Relaxed structures from a DFT study of Sb on B's site in BN (P63/mmc)

They can include metastable forms and reference structures, such as a clean host or a free molecule. Learned potentials proposed many of the starting structures, and made any amorphous part.

A periodic cell (B47N48Sb, charge -2), relaxed in HSE06:
96
Lattice="3.7508 -6.4965 6.5286 -7.5016 0 6.5286 -5.001 -8.662 0" pbc="T T T"
N -0.012 -1.451 1.181
B -1.31 -0.751 1.188
N -2.538 -5.809 1.393
B -2.533 -2.904 1.437
B -1.29 -5.072 1.497
N -3.774 -3.612 1.533
N -1.275 -3.617 1.473
B -3.777 -5.061 1.604
N -5.007 -5.677 1.944
Sb -5.033 -7.552 2.719
B -6.208 -7.86 4.731
B -3.766 -12.25 4.949
B -7.504 -10.065 4.915
N -8.763 -9.36 4.877
N -6.256 -9.359 4.941
B -8.76 -7.895 4.9
N -7.518 -7.182 4.929
N -0.013 -7.197 4.905
B -7.519 -5.762 4.943
B -0.01 -5.751 4.914
N 1.233 -5.029 4.889
B -6.259 -3.6 4.893
N -5.007 -2.878 4.879
N -2.509 -2.861 4.948
B -5.019 -1.42 4.863
N -5.016 -11.526 4.982
N -2.521 -11.524 4.953
B -5.025 -10.076 5.035
B -2.524 -10.083 5.026
N -1.268 -9.361 4.978
B -1.26 -7.918 5.015
N -6.254 -5.038 5.016
N -1.261 -5.029 4.968
B -3.757 -3.585 4.975
B -1.264 -3.582 4.96
B -2.504 -5.751 5.101
N -3.75 -5.022 5.129
N -3.764 -9.359 5.15
N -2.491 -7.19 5.183
B -5.002 -5.746 5.212
B -3.754 -7.902 5.255
N -4.987 -7.172 5.369
N -11.014 -8.074 6.996
B -11.208 -9.39 7.579
B -10.001 -7.275 7.671
N -2.606 -14.503 7.766
N 1.202 -7.973 7.881
B -3.785 -13.745 8.008
N -10.017 -10.114 8.03
B -0.03 -7.225 8.043
B -7.523 -2.876 7.951
B -8.767 -9.388 8.094
N -8.763 -7.948 8.066
N -7.53 -5.776 8.132
N -0.05 -5.78 8.064
N -6.279 -3.604 8.112
N -6.272 -12.273 8.223
N -3.765 -12.287 8.204
B -5.01 -11.559 8.227
B -7.52 -11.549 8.239
N -7.519 -10.107 8.217
N -5.02 -10.108 8.246
N -2.53 -10.092 8.2
B -6.27 -9.383 8.239
B -3.775 -9.375 8.232
B -1.273 -9.385 8.156
N -1.276 -7.941 8.17
B -7.526 -7.223 8.168
B -2.524 -7.214 8.246
B -1.284 -5.057 8.203
B -6.284 -5.046 8.186
B -5.025 -2.881 8.154
B -2.513 -11.537 8.29
N -6.274 -7.94 8.259
N -3.777 -7.932 8.264
B -5.028 -7.211 8.26
N -5.034 -5.764 8.274
N -2.533 -5.771 8.252
B -3.78 -5.048 8.28
N -3.775 -3.604 8.253
N -3.76 -9.376 11.336
N -6.249 -13.679 11.449
B -6.263 -12.265 11.421
N -7.521 -11.528 11.449
N -5.013 -11.522 11.395
B -7.52 -10.094 11.436
B -5.013 -10.09 11.363
N -6.268 -9.365 11.373
B -6.258 -7.919 11.387
B -3.746 -7.922 11.373
N -5.013 -7.201 11.393
N -2.513 -7.221 11.425
B -8.771 -12.272 11.498
B -4.996 -5.744 11.472
N -8.772 -13.691 11.561
B -7.485 -14.432 11.949

A periodic cell (B47N48Sb, charge -4), relaxed in HSE06:
96
Lattice="3.7508 -6.4965 6.5286 -7.5016 0 6.5286 -5.001 -8.662 0" pbc="T T T"
B -1.29 -0.653 1.161
N -3.664 -7.955 1.262
N -0.008 -1.404 1.274
B -3.779 -4.994 1.422
N -2.501 -5.735 1.485
B -0.008 -2.824 1.492
B -1.268 -5.019 1.581
N -1.251 -3.565 1.567
N -3.743 -3.536 1.565
B -2.498 -2.826 1.595
N -2.496 -1.39 1.584
Sb -5.05 -7.249 2.914
B -3.832 -7.937 4.775
B -5.029 -5.857 4.799
B -3.762 -12.293 4.892
N -5.017 -11.56 4.896
N -2.507 -11.567 4.897
B -2.524 -10.123 4.921
N -1.26 -9.393 4.864
B -1.27 -7.934 4.915
N -0.002 -7.224 4.908
B 0.004 -5.77 4.895
N -1.256 -5.058 4.899
N 1.23 -5.05 4.91
B -6.266 -3.635 4.919
B -3.759 -3.644 4.94
B -1.259 -3.621 4.913
N -5.01 -2.898 4.9
B -5.013 -1.456 4.914
B -7.504 -10.118 5.025
B -5.004 -10.122 5.025
N -8.761 -9.393 4.976
N -3.759 -9.427 5.003
B -8.759 -7.941 5.004
N -2.499 -7.221 4.964
B -7.511 -5.779 5.029
B -2.511 -5.789 4.953
N -3.75 -5.061 4.969
N -6.283 -5.048 5.008
N -2.511 -2.898 4.951
N -6.267 -9.415 5.162
B -6.252 -7.948 5.24
N -7.531 -7.222 5.157
N -5.031 -7.243 5.419
B 2.469 -5.789 5.45
N -2.769 -14.554 7.009
B -3.754 -13.722 7.673
N -3.754 -12.242 7.806
N -1.252 -12.13 7.794
B -2.478 -11.488 7.852
B -11.225 -9.341 7.852
B -4.977 -11.531 8.04
N -9.984 -10.101 8.038
B -10.003 -7.21 7.963
N -6.244 -12.24 8.142
N -2.515 -10.037 8.056
B -8.749 -9.356 8.131
B -3.752 -9.332 8.142
B -1.253 -9.336 8.128
N -8.726 -7.916 8.122
B 0.003 -7.173 8.139
N 0 -5.732 8.105
N -6.258 -3.568 8.126
B -4.997 -2.862 8.124
B -7.495 -11.523 8.185
N -7.494 -10.082 8.197
N -4.995 -10.078 8.157
B -6.243 -9.357 8.208
N -3.755 -7.894 8.242
N -1.252 -7.891 8.21
B -7.496 -7.189 8.194
B -5.004 -7.176 8.219
B -2.504 -7.179 8.227
N -7.506 -5.74 8.183
N -5.008 -5.733 8.241
N -2.501 -5.737 8.24
B -6.26 -5.012 8.193
B -3.755 -5.024 8.23
B -1.242 -5.022 8.178
N -3.746 -3.583 8.198
N -6.247 -7.912 8.252
N -6.262 -9.397 11.346
N -6.256 -13.721 11.42
B -6.263 -12.281 11.415
N -7.508 -11.559 11.365
N -5.014 -11.557 11.435
B -7.518 -10.116 11.361
B -5.011 -10.116 11.383
N -3.763 -9.398 11.384
B -6.244 -7.942 11.406
B -3.77 -7.947 11.422
N -2.507 -7.228 11.432
B -7.526 -14.433 11.496
N -8.752 -13.722 11.549
B -8.759 -12.305 11.477
N -5.004 -7.248 11.467

A periodic cell (B47N48Sb, charge -3, net moment 1 μB), relaxed in HSE06:
96
Lattice="3.7508 -6.4965 6.5286 -7.5016 0 6.5286 -5.001 -8.662 0" pbc="T T T"
B -1.291 -0.663 1.135
N -0.008 -1.404 1.287
N -3.665 -7.959 1.397
B -3.773 -4.995 1.449
B -2.49 -7.207 1.497
N -2.502 -5.736 1.528
N -3.743 -3.542 1.542
B -0.005 -2.829 1.49
B -1.262 -5.018 1.592
N -1.25 -3.567 1.559
B -2.497 -2.83 1.573
N -2.496 -1.395 1.551
Sb -5.119 -7.169 2.779
B -4.999 -5.862 4.798
B -3.766 -12.291 4.876
N -5.019 -11.552 4.871
N -2.511 -11.56 4.887
B -2.518 -10.122 4.93
N -1.264 -9.391 4.885
B -1.264 -7.94 4.93
N -0.008 -7.224 4.896
B 0.002 -5.768 4.882
N -6.268 -5.066 4.95
N -1.26 -5.058 4.888
N 1.228 -5.048 4.897
B -6.262 -3.641 4.887
B -3.76 -3.638 4.934
B -1.261 -3.618 4.894
N -5.011 -2.9 4.885
N -2.511 -2.897 4.938
B -5.016 -1.456 4.907
B -7.512 -10.118 5.014
B -5.016 -10.12 5.025
N -8.762 -9.394 4.969
N -3.763 -9.408 5.04
B -8.76 -7.944 4.996
N -2.51 -7.225 5.021
B -7.506 -5.783 5
B -2.512 -5.778 4.974
N -3.746 -5.059 4.982
B -3.795 -7.947 5.063
N -7.523 -7.227 5.134
N -6.27 -9.412 5.156
B -6.258 -7.956 5.248
N -5.028 -7.25 5.436
B 2.469 -5.792 5.431
N -2.763 -14.552 6.992
B -3.762 -13.724 7.646
N -3.76 -12.238 7.78
N -1.267 -12.13 7.837
B -2.498 -11.476 7.839
B -11.227 -9.354 7.896
B -4.983 -11.529 8.028
N -9.981 -10.102 8.032
N -2.517 -10.031 8.021
N -6.245 -12.24 8.134
B -8.745 -9.358 8.126
B -3.755 -9.331 8.141
B -1.252 -9.336 8.103
N -8.721 -7.915 8.126
B 0.003 -7.177 8.115
N 0 -5.736 8.083
N -6.255 -3.569 8.123
B -4.993 -2.866 8.116
B -7.494 -11.523 8.179
N -7.493 -10.082 8.192
N -4.995 -10.077 8.154
B -6.243 -9.357 8.213
N -1.251 -7.894 8.196
B -7.49 -7.188 8.2
B -5.001 -7.174 8.246
B -2.501 -7.179 8.236
N -7.503 -5.74 8.188
N -2.497 -5.738 8.246
B -6.256 -5.012 8.2
B -3.752 -5.025 8.238
B -1.24 -5.022 8.17
N -3.743 -3.585 8.193
N -6.244 -7.912 8.262
N -3.752 -7.894 8.253
N -5.005 -5.733 8.255
N -6.262 -9.401 11.34
N -6.257 -13.722 11.426
B -6.262 -12.282 11.414
N -7.509 -11.558 11.37
N -5.01 -11.562 11.426
B -7.515 -10.117 11.366
B -5.008 -10.12 11.371
N -3.759 -9.404 11.367
B -3.772 -7.95 11.411
B -6.247 -7.947 11.394
N -2.509 -7.229 11.432
B -7.528 -14.434 11.483
N -8.752 -13.719 11.539
B -8.76 -12.303 11.462
N -5.008 -7.251 11.453

A periodic cell (B47N48Sb, charge +2), relaxed in DD-RSH-CAM:
96
Lattice="3.7508 -6.4965 6.5286 -7.5016 0 6.5286 -5.001 -8.662 0" pbc="T T T"
N -3.537 -8.064 1.396
B -3.688 -9.478 1.578
B -2.387 -7.225 1.581
N -2.494 -5.776 1.577
B -3.704 -4.97 1.606
B 0.007 -2.902 1.649
N 0.004 -1.449 1.571
B -1.299 -0.803 1.597
B -1.233 -5.052 1.651
N -1.245 -3.613 1.691
N -3.742 -3.573 1.777
B -2.493 -2.892 1.77
N -2.527 -1.469 1.775
B -3.765 -12.264 4.832
N -2.502 -11.543 4.824
N 1.244 -5.054 4.828
N -4.999 -11.55 4.876
B -7.493 -10.111 4.908
B -5.001 -10.103 4.889
B -2.506 -10.084 4.852
N -8.746 -9.387 4.891
N -6.247 -9.384 4.902
N -3.752 -9.38 4.878
N -1.252 -9.381 4.869
B -8.728 -7.95 4.863
B -6.245 -7.942 4.903
B -3.754 -7.935 4.902
B -1.259 -7.936 4.886
N -7.496 -7.219 4.881
N -5 -7.217 4.902
N -2.503 -7.217 4.903
N -0.004 -7.218 4.876
B -7.496 -5.776 4.883
B -5.001 -5.775 4.915
B -2.506 -5.775 4.913
B -0.023 -5.781 4.861
N -6.252 -5.052 4.898
N -3.752 -5.054 4.922
N -1.254 -5.054 4.898
B -6.248 -3.613 4.892
B -3.746 -3.614 4.919
B -1.253 -3.611 4.9
N -4.998 -2.891 4.905
N -2.498 -2.89 4.92
B -4.981 -1.459 4.874
Sb -1.243 -13.722 7.138
N -2.715 -14.556 7.907
N -1.254 -12.029 7.924
B -3.861 -13.714 8.105
N -3.76 -12.266 8.083
B -2.556 -11.453 8.108
N -6.256 -12.271 8.204
B -7.498 -11.553 8.212
B -5.017 -11.539 8.162
N -9.961 -10.155 8.237
N -7.486 -10.115 8.212
N -5.004 -10.102 8.193
B -8.719 -9.402 8.225
B -6.245 -9.383 8.202
B -3.776 -9.351 8.235
N -8.688 -7.952 8.235
N -6.232 -7.941 8.211
N -3.76 -7.923 8.238
B -7.46 -7.217 8.219
B -5 -7.209 8.214
N -7.494 -5.776 8.195
N -5.007 -5.771 8.227
B -6.252 -5.053 8.201
B -3.76 -5.06 8.221
B -1.289 -5.047 8.246
N -6.247 -3.615 8.199
N -3.741 -3.626 8.24
B -4.983 -2.923 8.226
N -2.528 -10.052 8.258
B -1.259 -9.36 8.286
N -1.265 -7.932 8.286
B -2.513 -7.213 8.256
B -0.025 -7.223 8.286
N -2.521 -5.775 8.263
N -0.06 -5.777 8.265
B -7.435 -14.475 11.337
B -8.753 -12.197 11.33
B -5.067 -5.811 11.334
N -6.244 -13.717 11.359
B -6.238 -12.265 11.355
N -7.5 -11.544 11.351
N -5.002 -11.549 11.39
B -7.503 -10.087 11.373
B -5.002 -10.105 11.391
N -6.253 -9.383 11.39
N -3.752 -9.383 11.4
B -3.751 -7.955 11.364
B -6.269 -7.948 11.377
N -5.005 -7.222 11.356
N -2.495 -7.224 11.368
N -8.751 -13.715 11.565

A periodic cell (B47N48Sb, charge +1, net moment 1 μB), relaxed in DD-RSH-CAM:
96
Lattice="3.7508 -6.4965 6.5286 -7.5016 0 6.5286 -5.001 -8.662 0" pbc="T T T"
Sb -4.933 -7.174 0.729
N -6.421 -8.029 1.562
B 0.002 -2.896 1.646
N 0.003 -1.447 1.647
B -3.696 -9.46 1.733
N -2.5 -5.777 1.746
B -1.244 -5.053 1.688
N -1.25 -3.611 1.689
N -2.528 -1.465 1.748
B -1.294 -0.777 1.669
N -3.588 -8.039 1.787
B -2.406 -7.235 1.793
N -5.014 -5.595 1.809
B -3.726 -4.981 1.824
N -3.745 -3.569 1.816
B -2.498 -2.886 1.76
B -3.757 -12.269 4.793
N -2.5 -11.549 4.773
B -8.744 -7.944 4.847
N 1.249 -5.054 4.768
N -4.999 -11.551 4.87
B -7.498 -10.108 4.906
B -5 -10.105 4.893
B -2.502 -10.098 4.85
N -8.751 -9.384 4.88
N -6.249 -9.385 4.905
N -3.749 -9.384 4.892
N -1.25 -9.384 4.872
B -6.248 -7.941 4.909
B -3.753 -7.938 4.913
B -1.252 -7.939 4.894
N -7.501 -7.219 4.884
N -5.001 -7.218 4.926
N -2.5 -7.219 4.914
N 0 -7.218 4.871
B -7.501 -5.776 4.883
B -5.002 -5.777 4.92
B -2.502 -5.776 4.922
B -0.008 -5.778 4.851
N -6.254 -5.052 4.904
N -3.751 -5.053 4.926
N -1.25 -5.054 4.901
B -6.251 -3.61 4.893
B -3.749 -3.61 4.923
B -1.25 -3.611 4.9
N -5.001 -2.886 4.906
N -2.498 -2.888 4.92
B -4.994 -1.448 4.858
N -6.258 -12.272 8.139
B -7.5 -11.554 8.136
B -5.014 -11.541 8.15
B -6.247 -9.383 8.15
N -6.235 -7.941 8.147
B -5.003 -7.208 8.128
N -5.013 -5.77 8.122
N -2.523 -5.777 8.147
B -6.259 -5.051 8.139
B -3.763 -5.061 8.121
N -3.743 -3.626 8.134
B -3.84 -13.718 8.181
N -3.761 -12.265 8.168
N -9.964 -10.155 8.243
N -7.489 -10.115 8.158
N -5.005 -10.101 8.155
B -8.725 -9.402 8.228
B -3.776 -9.351 8.193
N -3.762 -7.922 8.152
N -1.265 -7.932 8.225
B -7.465 -7.218 8.197
B -2.512 -7.214 8.169
B -0.023 -7.22 8.244
N -7.501 -5.777 8.173
N -0.06 -5.776 8.231
B -1.289 -5.049 8.171
N -6.251 -3.613 8.15
B -4.985 -2.921 8.167
B -2.546 -11.468 8.281
N -2.532 -10.052 8.281
B -1.262 -9.361 8.289
N -8.69 -7.954 8.279
N -8.755 -13.717 11.123
B -7.479 -14.451 11.196
B -8.754 -12.246 11.193
B -5.027 -5.789 11.192
N -6.251 -13.716 11.298
B -6.247 -12.269 11.312
N -7.503 -11.549 11.292
B -3.752 -7.947 11.319
N -5.003 -7.219 11.292
N -2.5 -7.218 11.306
N -5.004 -11.55 11.382
B -7.503 -10.099 11.364
B -5.003 -10.106 11.386
N -6.253 -9.384 11.388
N -3.753 -9.382 11.39
B -6.259 -7.943 11.364

A periodic cell (B47N48Sb), relaxed in DD-RSH-CAM:
96
Lattice="3.7508 -6.4965 6.5286 -7.5016 0 6.5286 -5.001 -8.662 0" pbc="T T T"
Sb -4.982 -7.217 0.828
B -1.25 -5.056 1.689
N -1.248 -3.612 1.694
B 0.002 -2.887 1.673
B -3.692 -9.438 1.846
N -2.5 -5.779 1.784
N -3.745 -3.573 1.81
B -2.499 -2.888 1.761
N -2.528 -1.467 1.787
N 0.005 -1.444 1.758
B -1.294 -0.76 1.847
N -6.396 -8.016 1.91
B -2.424 -7.243 1.864
N -5.008 -5.611 1.948
B -3.74 -4.994 1.881
N -3.597 -8.031 1.955
N -2.494 -11.556 4.736
N 1.258 -5.055 4.725
B -3.749 -12.273 4.771
B -2.498 -10.11 4.845
B -8.757 -7.939 4.848
B 0.005 -5.775 4.836
B -5.004 -1.44 4.845
N -4.995 -11.553 4.877
B -7.501 -10.105 4.92
B -4.999 -10.108 4.91
N -8.755 -9.382 4.881
N -6.25 -9.385 4.932
N -3.747 -9.39 4.913
N -1.249 -9.387 4.863
B -6.25 -7.939 4.925
B -3.752 -7.941 4.925
B -1.249 -7.941 4.893
N -7.508 -7.218 4.909
N -2.497 -7.219 4.93
N 0.003 -7.218 4.858
B -7.504 -5.775 4.901
B -5.001 -5.778 4.932
B -2.498 -5.775 4.931
N -6.254 -5.051 4.926
N -3.749 -5.052 4.941
N -1.244 -5.054 4.904
B -6.253 -3.608 4.899
B -3.751 -3.608 4.931
B -1.247 -3.61 4.907
N -5.004 -2.882 4.906
N -2.499 -2.887 4.931
N -5.001 -7.22 4.958
N -6.252 -12.272 8.116
B -7.497 -11.556 8.094
N -7.485 -10.115 8.129
N -5.001 -10.105 8.145
B -6.243 -9.384 8.123
N -6.236 -7.941 8.112
N -3.759 -7.926 8.108
B -5.001 -7.21 8.077
B -2.511 -7.212 8.117
N -5.01 -5.771 8.053
N -2.515 -5.776 8.067
B -6.256 -5.051 8.099
B -3.758 -5.058 8.055
B -1.279 -5.051 8.14
N -6.25 -3.612 8.131
N -3.743 -3.621 8.064
B -4.986 -2.912 8.142
B -5 -11.549 8.169
B -8.724 -9.4 8.224
B -3.767 -9.359 8.181
N -1.266 -7.932 8.194
B -7.472 -7.219 8.175
N -7.5 -5.776 8.15
N -3.754 -12.269 8.268
N -9.962 -10.15 8.261
N -2.526 -10.056 8.299
B -1.258 -9.363 8.281
N -8.693 -7.954 8.283
B -0.021 -7.222 8.257
N -0.055 -5.779 8.26
B -3.82 -13.73 8.351
B -2.522 -11.481 8.379
N -8.753 -13.715 10.898
B -7.506 -14.434 11.105
B -8.752 -12.276 11.103
B -4.998 -5.773 11.095
N -7.506 -11.554 11.249
N -4.999 -7.213 11.243
N -6.26 -13.716 11.264
B -6.253 -12.271 11.291
B -7.503 -10.108 11.346
B -6.25 -7.939 11.342
B -3.752 -7.94 11.286
N -2.504 -7.211 11.257
N -5.006 -11.55 11.387
B -5.003 -10.105 11.384
N -6.252 -9.383 11.375
N -3.753 -9.379 11.385

A periodic cell (B47N48Sb, charge -1, net moment 1 μB), relaxed in DD-RSH-CAM:
96
Lattice="3.7508 -6.4965 6.5286 -7.5016 0 6.5286 -5.001 -8.662 0" pbc="T T T"
B -3.761 -5.012 1.392
B -1.29 -0.733 1.38
B -3.709 -9.423 1.549
N -2.502 -5.772 1.523
N -3.747 -3.58 1.482
B -2.503 -2.886 1.517
N -2.524 -1.462 1.47
N -0.003 -1.444 1.513
N -3.611 -8.022 1.603
B -2.447 -7.235 1.558
B -1.257 -5.054 1.585
N -1.251 -3.609 1.565
B -0.003 -2.88 1.578
Sb -5.112 -7.158 2.573
N -2.505 -11.546 4.849
N 1.247 -5.051 4.834
B -3.753 -12.27 4.864
N -5.003 -11.548 4.914
B -2.505 -10.105 4.922
N -1.255 -9.381 4.893
B -1.253 -7.938 4.936
N -0.002 -7.217 4.868
B -0.001 -5.772 4.872
N -1.251 -5.052 4.926
B -1.252 -3.608 4.932
B -4.998 -1.444 4.922
B -7.499 -10.106 5
B -5.006 -10.109 5.022
N -8.75 -9.382 4.95
N -3.753 -9.381 5.04
B -8.745 -7.937 4.961
N -7.497 -7.217 5.04
B -7.499 -5.776 5.005
B -2.499 -5.77 5.039
N -6.247 -5.056 5.044
B -6.248 -3.617 4.962
B -3.749 -3.611 5.007
N -5 -2.889 4.954
N -2.5 -2.888 4.963
N -6.253 -9.399 5.093
B -6.234 -7.946 5.126
N -2.501 -7.218 5.061
B -4.986 -5.788 5.134
N -3.738 -5.045 5.105
B -3.752 -7.94 5.194
N -4.993 -7.224 5.389
N -2.628 -14.494 7.729
N -1.266 -12.128 7.738
B -3.807 -13.737 7.829
B -2.512 -11.488 7.844
N -3.762 -12.266 7.924
N -2.523 -10.059 8.013
B -1.257 -9.37 8.047
B -0.015 -7.218 8.032
N -0.053 -5.778 7.984
N -6.252 -12.276 8.132
B -4.999 -11.55 8.078
N -9.969 -10.148 8.099
B -8.733 -9.395 8.137
B -3.76 -9.362 8.137
N -8.701 -7.95 8.112
N -1.259 -7.934 8.12
B -1.276 -5.056 8.107
B -7.494 -11.556 8.175
N -7.49 -10.115 8.183
N -4.999 -10.104 8.158
B -6.244 -9.387 8.194
N -6.235 -7.944 8.229
N -3.754 -7.927 8.222
B -7.474 -7.221 8.173
B -4.999 -7.21 8.222
B -2.504 -7.217 8.182
N -7.501 -5.776 8.18
N -5.009 -5.77 8.24
N -2.516 -5.779 8.193
B -3.758 -5.06 8.215
B -6.258 -5.049 8.203
N -6.251 -3.609 8.166
N -3.74 -3.623 8.19
B -4.986 -2.911 8.153
B -7.504 -14.434 11.399
N -8.751 -13.713 11.354
N -6.249 -13.715 11.422
B -8.752 -12.272 11.391
B -6.25 -12.273 11.41
N -7.498 -11.547 11.372
N -4.999 -11.549 11.44
B -7.504 -10.105 11.385
B -4.997 -10.107 11.41
N -6.251 -9.386 11.378
N -3.747 -9.386 11.421
B -6.251 -7.941 11.374
B -3.749 -7.94 11.395
N -5.001 -7.22 11.366
N -2.498 -7.219 11.41
B -4.999 -5.772 11.384

A periodic cell (B47N48Sb, charge -2), relaxed in DD-RSH-CAM:
96
Lattice="3.7508 -6.4965 6.5286 -7.5016 0 6.5286 -5.001 -8.662 0" pbc="T T T"
N -0.011 -1.452 1.198
B -1.312 -0.755 1.205
N -2.536 -5.808 1.396
B -2.533 -2.905 1.448
B -1.288 -5.072 1.497
N -3.773 -3.611 1.537
N -1.275 -3.618 1.48
B -3.778 -5.059 1.591
N -5.015 -5.673 1.901
Sb -5.04 -7.53 2.713
B -6.218 -7.857 4.745
B -7.504 -10.065 4.921
N -8.763 -9.359 4.896
N -6.257 -9.358 4.936
B -8.762 -7.894 4.926
N -0.011 -7.197 4.916
B -0.009 -5.752 4.925
N 1.233 -5.029 4.905
B -6.258 -3.6 4.904
N -5.006 -2.879 4.891
N -2.509 -2.86 4.946
B -5.019 -1.421 4.886
B -3.767 -12.25 4.954
N -5.016 -11.525 4.977
N -2.522 -11.526 4.958
B -5.025 -10.075 5.026
B -2.523 -10.084 5.024
N -1.267 -9.362 4.979
B -1.257 -7.919 5.015
N -7.523 -7.179 4.952
B -7.521 -5.761 4.957
N -6.255 -5.038 5.017
N -1.26 -5.028 4.967
B -3.756 -3.585 4.974
B -1.263 -3.582 4.959
N -3.763 -9.36 5.137
B -2.502 -5.752 5.091
N -3.748 -5.022 5.113
B -3.752 -7.903 5.231
N -2.489 -7.191 5.168
B -4.999 -5.746 5.198
N -4.982 -7.172 5.351
N -11.015 -8.075 7.015
B -11.207 -9.394 7.587
B -9.995 -7.273 7.672
N -2.618 -14.508 7.768
N 1.201 -7.975 7.902
B -3.794 -13.746 8.004
N -10.011 -10.119 8.014
N -8.755 -7.949 8.049
B -0.032 -7.227 8.046
B -7.522 -2.879 7.955
B -8.763 -9.389 8.075
N -7.528 -5.776 8.125
N -0.056 -5.782 8.066
N -6.276 -3.604 8.102
B -5.021 -2.885 8.136
N -6.272 -12.273 8.21
N -3.768 -12.284 8.181
B -5.012 -11.558 8.211
B -7.519 -11.549 8.222
N -7.516 -10.108 8.2
N -5.019 -10.107 8.233
N -2.534 -10.087 8.189
B -6.268 -9.382 8.226
B -3.776 -9.371 8.219
B -1.273 -9.385 8.152
N -6.27 -7.939 8.245
N -1.277 -7.943 8.165
B -7.521 -7.223 8.153
B -5.027 -7.209 8.241
B -2.524 -7.215 8.232
N -2.535 -5.773 8.235
B -1.287 -5.056 8.192
B -6.283 -5.046 8.172
N -3.772 -3.607 8.232
B -2.518 -11.531 8.262
N -3.776 -7.93 8.25
N -5.033 -5.764 8.253
B -3.779 -5.049 8.259
B -6.264 -12.264 11.442
N -5.014 -11.522 11.411
B -7.52 -10.095 11.448
B -5.013 -10.09 11.381
N -6.268 -9.366 11.391
N -3.76 -9.378 11.356
B -6.257 -7.92 11.406
B -3.746 -7.924 11.398
N -5.012 -7.203 11.416
N -6.249 -13.677 11.478
B -8.771 -12.273 11.51
N -7.521 -11.529 11.465
N -2.513 -7.226 11.454
B -4.996 -5.745 11.496
N -8.775 -13.691 11.578
B -7.486 -14.432 11.97

A periodic cell (B47N48Sb, charge -3, net moment 1 μB), relaxed in DD-RSH-CAM:
96
Lattice="3.7508 -6.4965 6.5286 -7.5016 0 6.5286 -5.001 -8.662 0" pbc="T T T"
B -1.294 -0.668 1.131
N -0.008 -1.402 1.293
N -3.656 -7.961 1.387
B -3.771 -4.991 1.441
B -2.484 -7.209 1.485
N -2.5 -5.736 1.512
N -1.249 -3.568 1.55
N -3.745 -3.54 1.534
B -0.005 -2.828 1.487
N -2.502 -1.4 1.527
B -1.262 -5.019 1.578
B -2.498 -2.833 1.558
Sb -5.092 -7.157 2.775
B -4.998 -5.855 4.804
B -3.767 -12.29 4.898
N -5.019 -11.552 4.889
N -2.511 -11.56 4.906
B -2.517 -10.123 4.944
N -1.263 -9.392 4.898
B -1.264 -7.941 4.94
N -0.008 -7.225 4.907
B 0.001 -5.769 4.899
N -1.26 -5.056 4.901
N 1.223 -5.046 4.921
B -6.262 -3.64 4.901
B -3.76 -3.636 4.947
B -1.262 -3.617 4.908
N -5.011 -2.9 4.898
N -2.512 -2.896 4.946
B -5.018 -1.456 4.918
B -7.512 -10.117 5.014
B -5.017 -10.12 5.028
N -8.764 -9.394 4.971
N -3.763 -9.41 5.044
B -8.761 -7.944 4.996
N -2.509 -7.224 5.029
B -7.505 -5.784 5
B -2.511 -5.777 4.983
N -6.27 -5.064 4.957
N -3.744 -5.057 4.996
N -6.27 -9.411 5.143
B -3.791 -7.949 5.064
N -7.523 -7.228 5.122
B -6.257 -7.956 5.225
N -5.027 -7.252 5.413
B 2.467 -5.792 5.446
N -2.759 -14.55 7.006
B -3.767 -13.724 7.642
N -3.76 -12.24 7.789
N -1.265 -12.121 7.835
B -2.499 -11.475 7.846
B -11.224 -9.354 7.899
B -4.983 -11.529 8.024
N -9.979 -10.103 8.038
N -2.518 -10.031 8.023
N -6.245 -12.241 8.125
N -4.995 -10.077 8.145
B -8.743 -9.359 8.121
B -3.756 -9.331 8.132
B -1.253 -9.334 8.093
N -8.717 -7.917 8.117
B 0 -7.177 8.088
N -0.008 -5.736 8.057
N -6.255 -3.569 8.119
B -4.993 -2.866 8.114
B -7.494 -11.524 8.171
N -7.491 -10.083 8.184
B -6.242 -9.356 8.2
N -6.243 -7.912 8.244
N -3.754 -7.894 8.235
N -1.254 -7.894 8.174
B -7.488 -7.188 8.184
B -5.001 -7.174 8.226
B -2.503 -7.178 8.215
N -7.502 -5.74 8.174
N -5.006 -5.734 8.238
N -2.501 -5.738 8.226
B -6.256 -5.012 8.187
B -3.754 -5.024 8.223
B -1.246 -5.022 8.152
N -3.744 -3.584 8.185
N -6.258 -13.722 11.436
B -6.262 -12.282 11.426
N -7.509 -11.559 11.386
N -5.011 -11.563 11.433
B -7.515 -10.12 11.381
B -5.01 -10.12 11.385
N -6.263 -9.401 11.356
N -3.76 -9.405 11.383
B -3.772 -7.952 11.428
B -6.247 -7.948 11.409
N -2.511 -7.229 11.445
B -7.529 -14.434 11.497
B -8.76 -12.305 11.481
N -5.009 -7.254 11.473
N -8.753 -13.72 11.554
